Relaxed structures: MoCl6

Hydrostatic pressure was applied to MoCl6. The atoms and the lattice relaxed at each pressure.

MoCl6 (P-31m), relaxed in HSE06+D3 (VASP):
{"group": "P-31m", "cell": {"a": 6.213, "c": 5.697}, "sites": [["Cl", "6k", 0, 0.2991, 0.2309], ["Mo", "1a", 0, 0, 0]]}

MoCl6 (P-31m), relaxed in rev-vdW-DF2 (VASP):
{"group": "P-31m", "cell": {"a": 5.983, "c": 5.482}, "sites": [["Cl", "6k", 0, 0.3142, 0.2428], ["Mo", "1a", 0, 0, 0]]}

MoCl6 (P-31m), at 0.5 GPa, relaxed in HSE06+D3 (VASP):
{"group": "P-31m", "cell": {"a": 6.089, "c": 5.586}, "sites": [["Cl", "6k", 0, 0.3049, 0.2353], ["Mo", "1a", 0, 0, 0]]}

MoCl6 (P-31m), at 0.5 GPa, relaxed in rev-vdW-DF2 (VASP):
{"group": "P-31m", "cell": {"a": 5.922, "c": 5.43}, "sites": [["Cl", "6k", 0, 0.3171, 0.2449], ["Mo", "1a", 0, 0, 0]]}

MoCl6 (P-31m), at 0.5 GPa, relaxed in r2SCAN+D3(BJ) (VASP):
{"group": "P-31m", "cell": {"a": 5.937, "c": 5.464}, "sites": [["Cl", "6k", 0, 0.315, 0.2423], ["Mo", "1a", 0, 0, 0]]}

MoCl6 (P-31m), at 1 GPa, relaxed in HSE06+D3 (VASP):
{"group": "P-31m", "cell": {"a": 6.003, "c": 5.515}, "sites": [["Cl", "6k", 0, 0.3089, 0.2382], ["Mo", "1a", 0, 0, 0]]}

MoCl6 (P-31m), at 1 GPa, relaxed in rev-vdW-DF2 (VASP):
{"group": "P-31m", "cell": {"a": 5.873, "c": 5.389}, "sites": [["Cl", "6k", 0, 0.3195, 0.2465], ["Mo", "1a", 0, 0, 0]]}

MoCl6 (P-31m), at 1 GPa, relaxed in r2SCAN+D3(BJ) (VASP):
{"group": "P-31m", "cell": {"a": 5.889, "c": 5.42}, "sites": [["Cl", "6k", 0, 0.3173, 0.2441], ["Mo", "1a", 0, 0, 0]]}

MoCl6 (P-31m), at 2 GPa, relaxed in HSE06+D3 (VASP):
{"group": "P-31m", "cell": {"a": 5.889, "c": 5.41}, "sites": [["Cl", "6k", 0, 0.3144, 0.2424], ["Mo", "1a", 0, 0, 0]]}

MoCl6 (P-31m), at 2 GPa, relaxed in rev-vdW-DF2 (VASP):
{"group": "P-31m", "cell": {"a": 5.796, "c": 5.328}, "sites": [["Cl", "6k", 0, 0.3232, 0.2489], ["Mo", "1a", 0, 0, 0]]}

MoCl6 (P-31m), at 2 GPa, relaxed in r2SCAN+D3(BJ) (VASP):
{"group": "P-31m", "cell": {"a": 5.811, "c": 5.353}, "sites": [["Cl", "6k", 0, 0.321, 0.2468], ["Mo", "1a", 0, 0, 0]]}
